Relaxed structures: HfSTe

In HfSTe, every Hf atom was replaced by Ti or W. Each began in the structure of HfSTe, and the atoms and the lattice relaxed within its symmetry.

HfSTe (P3m1), relaxed in rVV10:
{"group": "P3m1", "cell": {"a": 3.83, "c": 6.369}, "sites": [["Hf", "1c", "2/3", "1/3", 0.0317], ["S", "1a", 0, 0, 0.2367], ["Te", "1b", "1/3", "2/3", 0.7316]]}

TiSTe (P3m1), relaxed in rVV10:
{"group": "P3m1", "cell": {"a": 3.623, "c": 6.309}, "sites": [["S", "1a", 0, 0, 0.2305], ["Te", "1b", "1/3", "2/3", 0.7336], ["Ti", "1c", "2/3", "1/3", 0.0359]]}

WSTe (P3m1), unstable to distortion according to a learned potential, relaxed in rVV10:
{"group": "P3m1", "cell": {"a": 3.392, "c": 6.713}, "sites": [["S", "1a", 0, 0, 0.2449], ["Te", "1b", "1/3", "2/3", 0.728], ["W", "1c", "2/3", "1/3", 0.0272]]}

WSTe (P3m1), held on the lattice of HfSTe, relaxed in rVV10:
{"group": "P3m1", "cell": {"a": 3.831, "c": 6.368}, "sites": [["S", "1a", 0, 0, 0.2168], ["Te", "1b", "1/3", "2/3", 0.7487], ["W", "1c", "2/3", "1/3", 0.0346]]}
